Relaxed structures: FeIr4Zn2Sn

In FeIr4Zn2Sn, every Ir atom was replaced by Co, Ni or Rh. Each began in the structure of FeIr4Zn2Sn, and the atoms and the lattice relaxed within its symmetry.

FeIr4Zn2Sn (P4/mmm), spin-polarized, relaxed in LDA (our DFT code):
{"group": "P4/mmm", "cell": {"a": 4.273, "c": 6.06}, "sites": [["Fe", "1a", 0, 0, 0], ["Ir", "4i", 0, 0.5, 0.2395], ["Sn", "1d", 0.5, 0.5, 0.5], ["Zn", "1b", 0, 0, 0.5], ["Zn", "1c", 0.5, 0.5, 0]]}

FeIr4Zn2Sn (P4/mmm), spin-polarized, relaxed in r2SCAN (our DFT code):
{"group": "P4/mmm", "cell": {"a": 4.327, "c": 6.131}, "sites": [["Fe", "1a", 0, 0, 0], ["Ir", "4i", 0, 0.5, 0.2412], ["Sn", "1d", 0.5, 0.5, 0.5], ["Zn", "1b", 0, 0, 0.5], ["Zn", "1c", 0.5, 0.5, 0]]}

FeCo4Zn2Sn (P4/mmm), spin-polarized, relaxed in LDA (our DFT code):
{"group": "P4/mmm", "cell": {"a": 4.002, "c": 5.774}, "sites": [["Co", "4i", 0, 0.5, 0.2341], ["Fe", "1a", 0, 0, 0], ["Sn", "1d", 0.5, 0.5, 0.5], ["Zn", "1b", 0, 0, 0.5], ["Zn", "1c", 0.5, 0.5, 0]]}

FeCo4Zn2Sn (P4/mmm), spin-polarized, relaxed in r2SCAN (our DFT code) (doubtful):
{"group": "P4/mmm", "cell": {"a": 4.09, "c": 5.917}, "sites": [["Co", "4i", 0, 0.5, 0.2346], ["Fe", "1a", 0, 0, 0], ["Sn", "1d", 0.5, 0.5, 0.5], ["Zn", "1b", 0, 0, 0.5], ["Zn", "1c", 0.5, 0.5, 0]]}

FeNi4Zn2Sn (P4/mmm), spin-polarized, not the ground state, relaxed in LDA (our DFT code):
{"group": "P4/mmm", "cell": {"a": 3.924, "c": 6.156}, "sites": [["Fe", "1a", 0, 0, 0], ["Ni", "4i", 0, 0.5, 0.2291], ["Sn", "1d", 0.5, 0.5, 0.5], ["Zn", "1b", 0, 0, 0.5], ["Zn", "1c", 0.5, 0.5, 0]]}

FeNi4Zn2Sn (P4/mmm), spin-polarized, not the ground state, relaxed in r2SCAN (our DFT code) (doubtful):
{"group": "P4/mmm", "cell": {"a": 3.936, "c": 6.464}, "sites": [["Fe", "1a", 0, 0, 0], ["Ni", "4i", 0, 0.5, 0.2303], ["Sn", "1d", 0.5, 0.5, 0.5], ["Zn", "1b", 0, 0, 0.5], ["Zn", "1c", 0.5, 0.5, 0]]}

FeRh4Zn2Sn (P4/mmm), spin-polarized, relaxed in LDA (our DFT code):
{"group": "P4/mmm", "cell": {"a": 4.239, "c": 6.011}, "sites": [["Fe", "1a", 0, 0, 0], ["Rh", "4i", 0, 0.5, 0.2414], ["Sn", "1d", 0.5, 0.5, 0.5], ["Zn", "1b", 0, 0, 0.5], ["Zn", "1c", 0.5, 0.5, 0]]}

FeRh4Zn2Sn (P4/mmm), spin-polarized, relaxed in r2SCAN (our DFT code):
{"group": "P4/mmm", "cell": {"a": 4.302, "c": 6.092}, "sites": [["Fe", "1a", 0, 0, 0], ["Rh", "4i", 0, 0.5, 0.2428], ["Sn", "1d", 0.5, 0.5, 0.5], ["Zn", "1b", 0, 0, 0.5], ["Zn", "1c", 0.5, 0.5, 0]]}

FeNi4Zn2Sn (P4/mmm), held on the lattice of FeIr4Zn2Sn, spin-polarized, relaxed in PBEsol (VASP):
{"group": "P4/mmm", "cell": {"a": 4.311, "c": 6.107}, "sites": [["Fe", "1a", 0, 0, 0], ["Ni", "4i", 0, 0.5, 0.2275], ["Sn", "1d", 0.5, 0.5, 0.5], ["Zn", "1b", 0, 0, 0.5], ["Zn", "1c", 0.5, 0.5, 0]]}

FeNi4Zn2Sn (P4/mmm), held on the lattice of FeIr4Zn2Sn, spin-polarized, relaxed in LDA (our DFT code):
{"group": "P4/mmm", "cell": {"a": 4.273, "c": 6.06}, "sites": [["Fe", "1a", 0, 0, 0], ["Ni", "4i", 0, 0.5, 0.2249], ["Sn", "1d", 0.5, 0.5, 0.5], ["Zn", "1b", 0, 0, 0.5], ["Zn", "1c", 0.5, 0.5, 0]]}

FeNi4Zn2Sn (P4/mmm), held on the lattice of FeIr4Zn2Sn, spin-polarized, relaxed in r2SCAN (our DFT code) (doubtful):
{"group": "P4/mmm", "cell": {"a": 4.327, "c": 6.13}, "sites": [["Fe", "1a", 0, 0, 0], ["Ni", "4i", 0, 0.5, 0.2301], ["Sn", "1d", 0.5, 0.5, 0.5], ["Zn", "1b", 0, 0, 0.5], ["Zn", "1c", 0.5, 0.5, 0]]}
